Relaxed structures: SnSb2Te4

In SnSb2Te4, one Sn atom in 4 was replaced by Na, Hf or Re. All runs used one cell of 28 atoms, in which the atoms and the lattice relaxed.

Na substituting for Sn in SnSb2Te4 (R-3m), 1 in 4, relaxed in r2SCAN+rVV10:
{"group": "R-3m", "cell": {"a": 8.628, "c": 41.653}, "sites": [["Na", "3a", 0, 0, 0], ["Sb", "6c", 0, 0, 0.4238], ["Sb", "18h", 0.0003, 0.5001, 0.5739], ["Sn", "9e", 0, 0.5, 0], ["Te", "6c", 0, 0, 0.133], ["Te", "6c", 0, 0, 0.2884], ["Te", "18h", 0.0003, 0.5002, 0.2884], ["Te", "18h", 0.001, 0.5005, 0.1324]]}

Na substituting for Sn in SnSb2Te4 (R-3m), 1 in 4, relaxed in rVV10:
{"group": "R-3m", "cell": {"a": 8.832, "c": 41.781}, "sites": [["Na", "3a", 0, 0, 0], ["Sb", "6c", 0, 0, 0.4252], ["Sb", "18h", 0.0004, 0.5002, 0.5724], ["Sn", "9e", 0, 0.5, 0], ["Te", "6c", 0, 0, 0.1349], ["Te", "6c", 0, 0, 0.2876], ["Te", "18h", 0.0002, 0.5001, 0.7124], ["Te", "18h", 0.0013, 0.5006, 0.1343]]}

Hf substituting for Sn in SnSb2Te4 (R-3m), 1 in 4, relaxed in r2SCAN+rVV10:
{"group": "R-3m", "cell": {"a": 8.771, "c": 41.126}, "sites": [["Hf", "3a", 0, 0, 0], ["Sb", "6c", 0, 0, 0.431], ["Sb", "18h", 0.0002, 0.5001, 0.5754], ["Sn", "9e", 0, 0.5, 0], ["Te", "6c", 0, 0, 0.1309], ["Te", "6c", 0, 0, 0.2886], ["Te", "18h", 0.0023, 0.5011, 0.8684], ["Te", "18h", 0.0219, 0.5109, 0.7082]]}

Hf substituting for Sn in SnSb2Te4 (R-3m), 1 in 4, relaxed in rVV10:
{"group": "R-3m", "cell": {"a": 8.969, "c": 41.059}, "sites": [["Hf", "3a", 0, 0, 0], ["Sb", "6c", 0, 0, 0.4313], ["Sb", "18h", 0.0003, 0.5001, 0.5732], ["Sn", "9e", 0, 0.5, 0], ["Te", "6c", 0, 0, 0.134], ["Te", "6c", 0, 0, 0.2873], ["Te", "18h", 0.0003, 0.5002, 0.8661], ["Te", "18h", 0.024, 0.512, 0.7089]]}

Re substituting for Sn in SnSb2Te4 (R-3m), 1 in 4, spin-polarized, relaxed in r2SCAN+rVV10:
{"group": "R-3m", "cell": {"a": 8.673, "c": 41.185}, "sites": [["Re", "3a", 0, 0, 0], ["Sb", "6c", 0, 0, 0.4273], ["Sb", "18h", 0.0053, 0.5027, 0.5766], ["Sn", "9e", 0, 0.5, 0], ["Te", "6c", 0, 0, 0.1317], ["Te", "6c", 0, 0, 0.2887], ["Te", "18h", 0.0075, 0.5037, 0.1304], ["Te", "18h", 0.0385, 0.5192, 0.7054]]}

Re substituting for Sn in SnSb2Te4 (R-3m), 1 in 4, spin-polarized, relaxed in rVV10:
{"group": "R-3m", "cell": {"a": 8.894, "c": 40.969}, "sites": [["Re", "3a", 0, 0, 0], ["Sb", "6c", 0, 0, 0.4293], ["Sb", "18h", 0.0046, 0.5023, 0.5742], ["Sn", "9e", 0, 0.5, 0], ["Te", "6c", 0, 0, 0.1348], ["Te", "6c", 0, 0, 0.2874], ["Te", "18h", 0.0069, 0.5034, 0.1332], ["Te", "18h", 0.0405, 0.5203, 0.7062]]}
